Relaxed structures: C4H15B11Br6Si

In C4H15B11Br6Si, every Si atom was replaced by Ge, Sn or Pb. Each began in the structure of C4H15B11Br6Si, and the atoms and the lattice relaxed within its symmetry.

C4H15B11Br6Si (P-1), relaxed in HSE06+D3 (VASP):
{"group": "P-1", "cell": {"a": 7.674, "b": 10.637, "c": 12.948, "alpha": 82.96, "beta": 89.2, "gamma": 73.99}, "sites": [["B", "2i", 0.1533, 0.8495, 0.7594], ["B", "2i", 0.2232, 0.6771, 0.7576], ["B", "2i", 0.2707, 0.8861, 0.8643], ["B", "2i", 0.3141, 0.7802, 0.6683], ["B", "2i", 0.3447, 0.9074, 0.7364], ["B", "2i", 0.3822, 0.6077, 0.8604], ["B", "2i", 0.4113, 0.7365, 0.9266], ["B", "2i", 0.4255, 0.3337, 0.1631], ["B", "2i", 0.4571, 0.6294, 0.7314], ["B", "2i", 0.4647, 0.2263, 0.283], ["B", "2i", 0.4939, 0.1598, 0.1608], ["Br", "2i", 0.1842, 0.4412, 0.1156], ["Br", "2i", 0.2534, 0.8097, 0.5203], ["Br", "2i", 0.2707, 0.2061, 0.3747], ["Br", "2i", 0.3275, 0.0814, 0.6531], ["Br", "2i", 0.334, 0.0625, 0.1161], ["Br", "2i", 0.4415, 0.5176, 0.3469], ["C", "2i", 0.0737, 0.8017, 0.2222], ["C", "2i", 0.0792, 0.3853, 0.6203], ["C", "2i", 0.21, 0.7445, 0.8701], ["C", "2i", 0.2675, 0.2786, 0.8392], ["H", "2i", 0.002, 0.9099, 0.7386], ["H", "2i", 0.0076, 0.3583, 0.558], ["H", "2i", 0.0079, 0.5237, 0.3551], ["H", "2i", 0.0385, 0.8808, 0.1578], ["H", "2i", 0.1003, 0.7342, 0.9208], ["H", "2i", 0.1174, 0.622, 0.7362], ["H", "2i", 0.1362, 0.8348, 0.2849], ["H", "2i", 0.1742, 0.7177, 0.1957], ["H", "2i", 0.1901, 0.3544, 0.8849], ["H", "2i", 0.1979, 0.9701, 0.9147], ["H", "2i", 0.2041, 0.4048, 0.5904], ["H", "2i", 0.3171, 0.1876, 0.8919], ["H", "2i", 0.3831, 0.3097, 0.8068], ["H", "2i", 0.3833, 0.506, 0.9085], ["H", "2i", 0.43, 0.721, 0.018], ["Si", "2i", 0.122, 0.2583, 0.7344]]}

C4H15B11Br6Si (P-1), relaxed in rVV10 (our DFT code):
{"group": "P-1", "cell": {"a": 7.534, "b": 10.552, "c": 12.699, "alpha": 83.29, "beta": 88.54, "gamma": 74.05}, "sites": [["B", "2i", 0.1492, 0.8506, 0.7582], ["B", "2i", 0.2188, 0.6758, 0.7559], ["B", "2i", 0.267, 0.8875, 0.8662], ["B", "2i", 0.3158, 0.7786, 0.6657], ["B", "2i", 0.3472, 0.9071, 0.7356], ["B", "2i", 0.3783, 0.6054, 0.8615], ["B", "2i", 0.4078, 0.7359, 0.9298], ["B", "2i", 0.4238, 0.3365, 0.1622], ["B", "2i", 0.4584, 0.6262, 0.7296], ["B", "2i", 0.4593, 0.229, 0.2842], ["B", "2i", 0.4918, 0.1609, 0.1592], ["Br", "2i", 0.1751, 0.4475, 0.114], ["Br", "2i", 0.2552, 0.21, 0.3785], ["Br", "2i", 0.2557, 0.808, 0.5124], ["Br", "2i", 0.3264, 0.061, 0.1133], ["Br", "2i", 0.3357, 0.0833, 0.6497], ["Br", "2i", 0.4374, 0.5248, 0.3523], ["C", "2i", 0.0753, 0.3908, 0.6182], ["C", "2i", 0.0836, 0.8016, 0.2199], ["C", "2i", 0.2018, 0.7447, 0.8719], ["C", "2i", 0.2667, 0.2812, 0.8425], ["H", "2i", 0.0033, 0.3624, 0.5546], ["H", "2i", 0.0039, 0.0871, 0.2636], ["H", "2i", 0.0139, 0.516, 0.3572], ["H", "2i", 0.0458, 0.8816, 0.1545], ["H", "2i", 0.0873, 0.7353, 0.9234], ["H", "2i", 0.111, 0.6204, 0.7332], ["H", "2i", 0.1451, 0.8367, 0.2843], ["H", "2i", 0.1894, 0.718, 0.1919], ["H", "2i", 0.19, 0.3568, 0.8919], ["H", "2i", 0.1921, 0.9733, 0.9178], ["H", "2i", 0.2049, 0.4091, 0.5877], ["H", "2i", 0.3172, 0.1878, 0.8944], ["H", "2i", 0.3775, 0.503, 0.9101], ["H", "2i", 0.3855, 0.3126, 0.8084], ["H", "2i", 0.4244, 0.7208, 0.0234], ["Si", "2i", 0.1151, 0.2634, 0.7356]]}

C4H15B11Br6Si (P-1), relaxed in r2SCAN+rVV10 (our DFT code):
{"group": "P-1", "cell": {"a": 7.585, "b": 10.526, "c": 12.779, "alpha": 83.26, "beta": 88.79, "gamma": 73.91}, "sites": [["B", "2i", 0.1507, 0.85, 0.759], ["B", "2i", 0.2218, 0.675, 0.7571], ["B", "2i", 0.2682, 0.8878, 0.8657], ["B", "2i", 0.3155, 0.7786, 0.667], ["B", "2i", 0.3457, 0.9077, 0.736], ["B", "2i", 0.3817, 0.6054, 0.8615], ["B", "2i", 0.4102, 0.7365, 0.9288], ["B", "2i", 0.4234, 0.3355, 0.1625], ["B", "2i", 0.4593, 0.6265, 0.7305], ["B", "2i", 0.461, 0.2278, 0.2838], ["B", "2i", 0.4927, 0.1596, 0.1599], ["Br", "2i", 0.1776, 0.4445, 0.1156], ["Br", "2i", 0.2562, 0.8072, 0.5165], ["Br", "2i", 0.2619, 0.2084, 0.3765], ["Br", "2i", 0.3309, 0.083, 0.6508], ["Br", "2i", 0.3309, 0.06, 0.1151], ["Br", "2i", 0.4362, 0.5228, 0.3499], ["C", "2i", 0.0761, 0.3879, 0.6187], ["C", "2i", 0.0798, 0.8019, 0.2222], ["C", "2i", 0.2062, 0.7444, 0.8715], ["C", "2i", 0.265, 0.28, 0.8401], ["H", "2i", 0.0018, 0.0885, 0.2623], ["H", "2i", 0.0045, 0.36, 0.5557], ["H", "2i", 0.0125, 0.5195, 0.3567], ["H", "2i", 0.0441, 0.8819, 0.1575], ["H", "2i", 0.0943, 0.7344, 0.9229], ["H", "2i", 0.1154, 0.619, 0.7351], ["H", "2i", 0.1428, 0.8354, 0.2857], ["H", "2i", 0.1823, 0.7175, 0.1945], ["H", "2i", 0.1881, 0.3567, 0.8875], ["H", "2i", 0.1939, 0.9733, 0.9169], ["H", "2i", 0.2032, 0.407, 0.5883], ["H", "2i", 0.3146, 0.1878, 0.8928], ["H", "2i", 0.3823, 0.5029, 0.9102], ["H", "2i", 0.3829, 0.3106, 0.8071], ["H", "2i", 0.4276, 0.7219, 0.0215], ["Si", "2i", 0.1175, 0.2604, 0.7342]]}

C4H15B11Br6Ge (P-1), relaxed in rVV10 (our DFT code):
{"group": "P-1", "cell": {"a": 7.532, "b": 10.575, "c": 12.738, "alpha": 83.61, "beta": 88.53, "gamma": 73.5}, "sites": [["B", "2i", 0.1488, 0.8515, 0.7573], ["B", "2i", 0.2175, 0.6765, 0.7553], ["B", "2i", 0.2678, 0.8879, 0.8645], ["B", "2i", 0.315, 0.7775, 0.6649], ["B", "2i", 0.3475, 0.9064, 0.734], ["B", "2i", 0.3778, 0.6055, 0.8601], ["B", "2i", 0.4087, 0.7359, 0.9278], ["B", "2i", 0.4234, 0.3385, 0.1643], ["B", "2i", 0.4575, 0.6246, 0.7286], ["B", "2i", 0.459, 0.2318, 0.2858], ["B", "2i", 0.4906, 0.1629, 0.1613], ["Br", "2i", 0.1736, 0.452, 0.1166], ["Br", "2i", 0.254, 0.8066, 0.5123], ["Br", "2i", 0.2548, 0.2149, 0.3803], ["Br", "2i", 0.3251, 0.0644, 0.1145], ["Br", "2i", 0.3356, 0.0816, 0.6497], ["Br", "2i", 0.4406, 0.5281, 0.3526], ["C", "2i", 0.0637, 0.3994, 0.6147], ["C", "2i", 0.1027, 0.8039, 0.2128], ["C", "2i", 0.2015, 0.7463, 0.8707], ["C", "2i", 0.2709, 0.2818, 0.8495], ["Ge", "2i", 0.0985, 0.2721, 0.741], ["H", "2i", 0.0049, 0.0855, 0.2643], ["H", "2i", 0.0065, 0.6338, 0.4466], ["H", "2i", 0.0241, 0.5052, 0.3636], ["H", "2i", 0.0552, 0.8827, 0.148], ["H", "2i", 0.0868, 0.7384, 0.9222], ["H", "2i", 0.1089, 0.6219, 0.7331], ["H", "2i", 0.1549, 0.8426, 0.2782], ["H", "2i", 0.1938, 0.9746, 0.9161], ["H", "2i", 0.1982, 0.4102, 0.5868], ["H", "2i", 0.2, 0.3551, 0.9025], ["H", "2i", 0.214, 0.7227, 0.1855], ["H", "2i", 0.3222, 0.1848, 0.8958], ["H", "2i", 0.377, 0.5039, 0.9091], ["H", "2i", 0.3862, 0.3122, 0.8109], ["H", "2i", 0.426, 0.7214, 0.021]]}

C4H15B11Br6Ge (P-1), relaxed in r2SCAN+D3(BJ) (our DFT code):
{"group": "P-1", "cell": {"a": 7.596, "b": 10.572, "c": 12.844, "alpha": 83.43, "beta": 88.61, "gamma": 73.4}, "sites": [["B", "2i", 0.1516, 0.8518, 0.7581], ["B", "2i", 0.2213, 0.6775, 0.7557], ["B", "2i", 0.2694, 0.8879, 0.8641], ["B", "2i", 0.3161, 0.7793, 0.6662], ["B", "2i", 0.3471, 0.9075, 0.7351], ["B", "2i", 0.3807, 0.6065, 0.8592], ["B", "2i", 0.4103, 0.7363, 0.9262], ["B", "2i", 0.4234, 0.3369, 0.1647], ["B", "2i", 0.4588, 0.6267, 0.729], ["B", "2i", 0.4602, 0.2294, 0.2849], ["B", "2i", 0.4916, 0.1615, 0.1615], ["Br", "2i", 0.1779, 0.4485, 0.1181], ["Br", "2i", 0.2571, 0.808, 0.5167], ["Br", "2i", 0.2605, 0.2119, 0.3772], ["Br", "2i", 0.3289, 0.0649, 0.1156], ["Br", "2i", 0.3326, 0.0823, 0.6526], ["Br", "2i", 0.4393, 0.5233, 0.351], ["C", "2i", 0.0676, 0.3952, 0.6165], ["C", "2i", 0.0951, 0.8029, 0.2158], ["C", "2i", 0.2061, 0.7463, 0.8696], ["C", "2i", 0.2685, 0.2814, 0.8465], ["Ge", "2i", 0.1041, 0.2685, 0.7394], ["H", "2i", 0.0007, 0.0859, 0.2629], ["H", "2i", 0.0017, 0.6368, 0.4443], ["H", "2i", 0.0199, 0.5104, 0.362], ["H", "2i", 0.0519, 0.8816, 0.1517], ["H", "2i", 0.0937, 0.7377, 0.9206], ["H", "2i", 0.1143, 0.623, 0.7338], ["H", "2i", 0.1487, 0.8399, 0.2801], ["H", "2i", 0.1959, 0.9735, 0.9153], ["H", "2i", 0.1963, 0.3548, 0.8975], ["H", "2i", 0.1984, 0.4079, 0.5881], ["H", "2i", 0.2034, 0.721, 0.1893], ["H", "2i", 0.3201, 0.1861, 0.8936], ["H", "2i", 0.3804, 0.5049, 0.9075], ["H", "2i", 0.3829, 0.3118, 0.81], ["H", "2i", 0.4277, 0.7214, 0.0183]]}

C4H15B11Br6Ge (P-1), relaxed in r2SCAN+rVV10 (our DFT code):
{"group": "P-1", "cell": {"a": 7.577, "b": 10.549, "c": 12.802, "alpha": 83.54, "beta": 88.71, "gamma": 73.33}, "sites": [["B", "2i", 0.1496, 0.8511, 0.7585], ["B", "2i", 0.2202, 0.676, 0.7563], ["B", "2i", 0.2681, 0.8881, 0.8646], ["B", "2i", 0.3144, 0.7781, 0.6663], ["B", "2i", 0.3453, 0.9073, 0.7349], ["B", "2i", 0.3809, 0.6054, 0.8602], ["B", "2i", 0.4104, 0.7362, 0.9272], ["B", "2i", 0.4232, 0.3375, 0.1643], ["B", "2i", 0.4584, 0.6253, 0.7294], ["B", "2i", 0.4611, 0.2301, 0.285], ["B", "2i", 0.4921, 0.1615, 0.1613], ["Br", "2i", 0.1763, 0.4489, 0.1181], ["Br", "2i", 0.2545, 0.8064, 0.5162], ["Br", "2i", 0.2615, 0.2124, 0.378], ["Br", "2i", 0.3294, 0.0636, 0.1161], ["Br", "2i", 0.3302, 0.0818, 0.6516], ["Br", "2i", 0.4385, 0.525, 0.3512], ["C", "2i", 0.0659, 0.3956, 0.6157], ["C", "2i", 0.0972, 0.803, 0.2158], ["C", "2i", 0.2052, 0.7456, 0.8706], ["C", "2i", 0.268, 0.2814, 0.8467], ["Ge", "2i", 0.1025, 0.2689, 0.7393], ["H", "2i", 0.0035, 0.0865, 0.2626], ["H", "2i", 0.0038, 0.6368, 0.4453], ["H", "2i", 0.022, 0.5095, 0.3629], ["H", "2i", 0.0532, 0.8822, 0.1518], ["H", "2i", 0.0929, 0.737, 0.922], ["H", "2i", 0.1132, 0.6209, 0.7346], ["H", "2i", 0.1516, 0.8397, 0.2805], ["H", "2i", 0.1943, 0.9742, 0.916], ["H", "2i", 0.1958, 0.355, 0.8981], ["H", "2i", 0.1975, 0.4079, 0.5873], ["H", "2i", 0.2055, 0.7208, 0.1887], ["H", "2i", 0.3199, 0.1855, 0.8938], ["H", "2i", 0.3815, 0.5036, 0.9089], ["H", "2i", 0.3825, 0.312, 0.8098], ["H", "2i", 0.4283, 0.7217, 0.0196]]}

C4H15B11Br6Sn (P-1), relaxed in rVV10 (our DFT code):
{"group": "P-1", "cell": {"a": 7.536, "b": 10.675, "c": 12.958, "alpha": 84.45, "beta": 89.04, "gamma": 71.78}, "sites": [["B", "2i", 0.1329, 0.8535, 0.755], ["B", "2i", 0.2042, 0.6789, 0.7511], ["B", "2i", 0.2549, 0.8875, 0.8604], ["B", "2i", 0.2988, 0.7779, 0.663], ["B", "2i", 0.3312, 0.9057, 0.7318], ["B", "2i", 0.3691, 0.6057, 0.8531], ["B", "2i", 0.4006, 0.7343, 0.9208], ["B", "2i", 0.433, 0.3413, 0.1713], ["B", "2i", 0.4458, 0.6235, 0.7237], ["B", "2i", 0.4726, 0.2345, 0.2896], ["B", "2i", 0.4978, 0.8337, 0.8339], ["Br", "2i", 0.178, 0.4582, 0.1235], ["Br", "2i", 0.234, 0.8085, 0.5134], ["Br", "2i", 0.2725, 0.2179, 0.3836], ["Br", "2i", 0.3144, 0.0801, 0.6527], ["Br", "2i", 0.3368, 0.0712, 0.1186], ["Br", "2i", 0.4521, 0.531, 0.3562], ["C", "2i", 0.042, 0.411, 0.6091], ["C", "2i", 0.1564, 0.8051, 0.1997], ["C", "2i", 0.1903, 0.7479, 0.8653], ["C", "2i", 0.2648, 0.2812, 0.8653], ["H", "2i", 0.0204, 0.6294, 0.4501], ["H", "2i", 0.0232, 0.0819, 0.2654], ["H", "2i", 0.0437, 0.4873, 0.3815], ["H", "2i", 0.0762, 0.742, 0.9161], ["H", "2i", 0.0953, 0.6263, 0.729], ["H", "2i", 0.0961, 0.8848, 0.1387], ["H", "2i", 0.1808, 0.9745, 0.9123], ["H", "2i", 0.1856, 0.4069, 0.5897], ["H", "2i", 0.1993, 0.8447, 0.2666], ["H", "2i", 0.2095, 0.3493, 0.9246], ["H", "2i", 0.2768, 0.7301, 0.1708], ["H", "2i", 0.3182, 0.1796, 0.9022], ["H", "2i", 0.3713, 0.5047, 0.9004], ["H", "2i", 0.376, 0.3086, 0.8226], ["H", "2i", 0.4223, 0.7188, 0.0121], ["Sn", "2i", 0.0497, 0.2915, 0.7537]]}

C4H15B11Br6Sn (P-1), relaxed in r2SCAN+D3(BJ) (our DFT code):
{"group": "P-1", "cell": {"a": 7.603, "b": 10.673, "c": 13.044, "alpha": 84.51, "beta": 89.15, "gamma": 71.25}, "sites": [["B", "2i", 0.1361, 0.8547, 0.7572], ["B", "2i", 0.2086, 0.6803, 0.7523], ["B", "2i", 0.2582, 0.888, 0.8611], ["B", "2i", 0.2989, 0.7802, 0.6646], ["B", "2i", 0.3305, 0.9075, 0.7335], ["B", "2i", 0.3746, 0.6064, 0.8523], ["B", "2i", 0.4055, 0.7344, 0.9195], ["B", "2i", 0.4307, 0.3405, 0.1726], ["B", "2i", 0.4476, 0.6254, 0.7237], ["B", "2i", 0.4739, 0.2325, 0.2891], ["B", "2i", 0.4986, 0.8347, 0.8336], ["Br", "2i", 0.1787, 0.4564, 0.1277], ["Br", "2i", 0.2329, 0.8108, 0.5181], ["Br", "2i", 0.2784, 0.2159, 0.3814], ["Br", "2i", 0.3081, 0.082, 0.6574], ["Br", "2i", 0.3389, 0.0722, 0.1201], ["Br", "2i", 0.4512, 0.526, 0.3564], ["C", "2i", 0.0397, 0.41, 0.6115], ["C", "2i", 0.1524, 0.8014, 0.2012], ["C", "2i", 0.1971, 0.7484, 0.8655], ["C", "2i", 0.2573, 0.2843, 0.8634], ["H", "2i", 0.0194, 0.0808, 0.2617], ["H", "2i", 0.0216, 0.6291, 0.4476], ["H", "2i", 0.0459, 0.4884, 0.3795], ["H", "2i", 0.0862, 0.7418, 0.9163], ["H", "2i", 0.094, 0.8813, 0.1411], ["H", "2i", 0.1011, 0.6281, 0.7309], ["H", "2i", 0.1807, 0.4064, 0.5915], ["H", "2i", 0.1849, 0.9743, 0.9131], ["H", "2i", 0.1966, 0.8402, 0.2668], ["H", "2i", 0.2013, 0.3522, 0.9217], ["H", "2i", 0.2711, 0.7262, 0.1724], ["H", "2i", 0.3131, 0.1835, 0.9004], ["H", "2i", 0.3669, 0.3121, 0.8222], ["H", "2i", 0.3787, 0.5052, 0.8988], ["H", "2i", 0.4287, 0.7183, 0.0096], ["Sn", "2i", 0.0494, 0.2921, 0.7531]]}

C4H15B11Br6Sn (P-1), relaxed in r2SCAN+rVV10 (our DFT code):
{"group": "P-1", "cell": {"a": 7.59, "b": 10.649, "c": 12.993, "alpha": 84.56, "beta": 89.35, "gamma": 71.21}, "sites": [["B", "2i", 0.1353, 0.855, 0.757], ["B", "2i", 0.2082, 0.6799, 0.7523], ["B", "2i", 0.2583, 0.8886, 0.8614], ["B", "2i", 0.2983, 0.78, 0.6643], ["B", "2i", 0.3302, 0.9077, 0.7332], ["B", "2i", 0.3752, 0.606, 0.853], ["B", "2i", 0.4064, 0.7346, 0.9203], ["B", "2i", 0.4301, 0.3407, 0.1722], ["B", "2i", 0.4477, 0.6249, 0.7238], ["B", "2i", 0.4737, 0.2326, 0.2893], ["B", "2i", 0.4992, 0.835, 0.8339], ["Br", "2i", 0.1766, 0.4569, 0.1272], ["Br", "2i", 0.2318, 0.8104, 0.5172], ["Br", "2i", 0.2794, 0.2152, 0.3825], ["Br", "2i", 0.3075, 0.0823, 0.656], ["Br", "2i", 0.3374, 0.0718, 0.1197], ["Br", "2i", 0.4507, 0.5272, 0.3564], ["C", "2i", 0.0385, 0.4105, 0.6109], ["C", "2i", 0.1529, 0.8013, 0.2007], ["C", "2i", 0.1972, 0.7485, 0.866], ["C", "2i", 0.2596, 0.2834, 0.8631], ["H", "2i", 0.0208, 0.0803, 0.2621], ["H", "2i", 0.0233, 0.6289, 0.4484], ["H", "2i", 0.0472, 0.4875, 0.3801], ["H", "2i", 0.0863, 0.7419, 0.9172], ["H", "2i", 0.0933, 0.8817, 0.1404], ["H", "2i", 0.1004, 0.6273, 0.7308], ["H", "2i", 0.1798, 0.4069, 0.5907], ["H", "2i", 0.1852, 0.9752, 0.9137], ["H", "2i", 0.198, 0.8402, 0.2665], ["H", "2i", 0.2051, 0.3509, 0.9223], ["H", "2i", 0.2716, 0.7259, 0.1715], ["H", "2i", 0.3163, 0.1818, 0.8994], ["H", "2i", 0.3688, 0.3114, 0.8213], ["H", "2i", 0.3799, 0.5045, 0.8999], ["H", "2i", 0.4302, 0.7187, 0.0109], ["Sn", "2i", 0.0489, 0.2922, 0.7531]]}

C4H15B11Br6Pb (P-1), relaxed in rVV10 (our DFT code):
{"group": "P-1", "cell": {"a": 7.548, "b": 10.759, "c": 12.996, "alpha": 95.41, "beta": 90.01, "gamma": 108.13}, "sites": [["B", "2i", 0.1316, 0.148, 0.7514], ["B", "2i", 0.2003, 0.3215, 0.7488], ["B", "2i", 0.2555, 0.1144, 0.8568], ["B", "2i", 0.2954, 0.2248, 0.661], ["B", "2i", 0.3307, 0.0976, 0.7289], ["B", "2i", 0.3656, 0.3943, 0.8516], ["B", "2i", 0.3997, 0.2665, 0.9183], ["B", "2i", 0.4356, 0.6567, 0.172], ["B", "2i", 0.4411, 0.378, 0.723], ["B", "2i", 0.4754, 0.7617, 0.2906], ["B", "2i", 0.4975, 0.1696, 0.8319], ["Br", "2i", 0.1806, 0.5412, 0.1219], ["Br", "2i", 0.2294, 0.1945, 0.5115], ["Br", "2i", 0.277, 0.7765, 0.3841], ["Br", "2i", 0.3155, 0.9258, 0.6502], ["Br", "2i", 0.3348, 0.9233, 0.1195], ["Br", "2i", 0.4592, 0.4677, 0.3554], ["C", "2i", 0.0356, 0.5869, 0.6038], ["C", "2i", 0.169, 0.1876, 0.1964], ["C", "2i", 0.1889, 0.2521, 0.8621], ["C", "2i", 0.2759, 0.7232, 0.8673], ["H", "2i", 0.0242, 0.9167, 0.2698], ["H", "2i", 0.0267, 0.3705, 0.4539], ["H", "2i", 0.0506, 0.5131, 0.3852], ["H", "2i", 0.0752, 0.2568, 0.9122], ["H", "2i", 0.0901, 0.3731, 0.7269], ["H", "2i", 0.0997, 0.1068, 0.1384], ["H", "2i", 0.1805, 0.5932, 0.5886], ["H", "2i", 0.1836, 0.0273, 0.9078], ["H", "2i", 0.2146, 0.1525, 0.2648], ["H", "2i", 0.223, 0.6583, 0.9278], ["H", "2i", 0.2845, 0.2615, 0.1646], ["H", "2i", 0.3312, 0.8257, 0.8998], ["H", "2i", 0.3667, 0.4939, 0.8993], ["H", "2i", 0.3789, 0.6925, 0.8212], ["H", "2i", 0.4225, 0.2814, 0.0094], ["Pb", "2i", 0.0402, 0.7083, 0.7548]]}

C4H15B11Br6Pb (P-1), relaxed in r2SCAN+D3(BJ) (our DFT code):
{"group": "P-1", "cell": {"a": 7.601, "b": 10.758, "c": 13.086, "alpha": 95.5, "beta": 90.14, "gamma": 108.44}, "sites": [["B", "2i", 0.1356, 0.1476, 0.7526], ["B", "2i", 0.2048, 0.3205, 0.7489], ["B", "2i", 0.2595, 0.1152, 0.857], ["B", "2i", 0.2971, 0.2227, 0.6621], ["B", "2i", 0.3319, 0.0967, 0.7302], ["B", "2i", 0.3705, 0.3943, 0.8501], ["B", "2i", 0.4042, 0.2677, 0.9169], ["B", "2i", 0.4333, 0.6568, 0.1732], ["B", "2i", 0.4434, 0.3764, 0.7226], ["B", "2i", 0.4748, 0.7633, 0.2902], ["B", "2i", 0.4993, 0.1698, 0.8317], ["Br", "2i", 0.1814, 0.5413, 0.1259], ["Br", "2i", 0.2316, 0.1926, 0.5155], ["Br", "2i", 0.2805, 0.7783, 0.3818], ["Br", "2i", 0.3125, 0.9247, 0.6542], ["Br", "2i", 0.3353, 0.9209, 0.1205], ["Br", "2i", 0.4576, 0.4724, 0.3556], ["C", "2i", 0.034, 0.5893, 0.6056], ["C", "2i", 0.165, 0.191, 0.1984], ["C", "2i", 0.1953, 0.2527, 0.8613], ["C", "2i", 0.2665, 0.7214, 0.8648], ["H", "2i", 0.0194, 0.9171, 0.2676], ["H", "2i", 0.0276, 0.3697, 0.4522], ["H", "2i", 0.0516, 0.5104, 0.3843], ["H", "2i", 0.084, 0.2582, 0.911], ["H", "2i", 0.0958, 0.3716, 0.7271], ["H", "2i", 0.0982, 0.1105, 0.1406], ["H", "2i", 0.1763, 0.5948, 0.5896], ["H", "2i", 0.1881, 0.0292, 0.908], ["H", "2i", 0.2119, 0.1557, 0.2651], ["H", "2i", 0.2133, 0.6571, 0.9244], ["H", "2i", 0.2789, 0.2652, 0.1674], ["H", "2i", 0.3228, 0.8232, 0.8976], ["H", "2i", 0.3697, 0.6909, 0.821], ["H", "2i", 0.3725, 0.4941, 0.8969], ["H", "2i", 0.4278, 0.2835, 0.007], ["Pb", "2i", 0.0393, 0.7082, 0.7533]]}

C4H15B11Br6Pb (P-1), relaxed in r2SCAN+rVV10 (our DFT code):
{"group": "P-1", "cell": {"a": 7.586, "b": 10.73, "c": 13.039, "alpha": 95.44, "beta": 90.2, "gamma": 108.49}, "sites": [["B", "2i", 0.1355, 0.1474, 0.7535], ["B", "2i", 0.2059, 0.321, 0.7499], ["B", "2i", 0.2602, 0.1145, 0.858], ["B", "2i", 0.2972, 0.2228, 0.6624], ["B", "2i", 0.3318, 0.096, 0.7305], ["B", "2i", 0.3727, 0.3948, 0.8514], ["B", "2i", 0.4063, 0.2674, 0.9182], ["B", "2i", 0.4314, 0.657, 0.1726], ["B", "2i", 0.4449, 0.3769, 0.7231], ["B", "2i", 0.4743, 0.7636, 0.29], ["B", "2i", 0.4995, 0.831, 0.1677], ["Br", "2i", 0.1787, 0.5418, 0.1251], ["Br", "2i", 0.2303, 0.1925, 0.5152], ["Br", "2i", 0.2801, 0.7788, 0.3821], ["Br", "2i", 0.3118, 0.9239, 0.6538], ["Br", "2i", 0.3338, 0.9223, 0.1202], ["Br", "2i", 0.4551, 0.4715, 0.3554], ["C", "2i", 0.0337, 0.589, 0.6051], ["C", "2i", 0.1647, 0.1913, 0.1976], ["C", "2i", 0.1967, 0.2528, 0.8627], ["C", "2i", 0.2686, 0.7206, 0.8645], ["H", "2i", 0.0202, 0.9174, 0.2667], ["H", "2i", 0.028, 0.3692, 0.4525], ["H", "2i", 0.0522, 0.5113, 0.3853], ["H", "2i", 0.0857, 0.2585, 0.9131], ["H", "2i", 0.0969, 0.3728, 0.7282], ["H", "2i", 0.0973, 0.1104, 0.1396], ["H", "2i", 0.1766, 0.5949, 0.5889], ["H", "2i", 0.1888, 0.0282, 0.9094], ["H", "2i", 0.2117, 0.1559, 0.2647], ["H", "2i", 0.2157, 0.6572, 0.9253], ["H", "2i", 0.2791, 0.2657, 0.1665], ["H", "2i", 0.3271, 0.823, 0.8966], ["H", "2i", 0.3702, 0.6884, 0.82], ["H", "2i", 0.3759, 0.495, 0.8986], ["H", "2i", 0.4307, 0.2831, 0.0087], ["Pb", "2i", 0.0394, 0.7074, 0.7536]]}
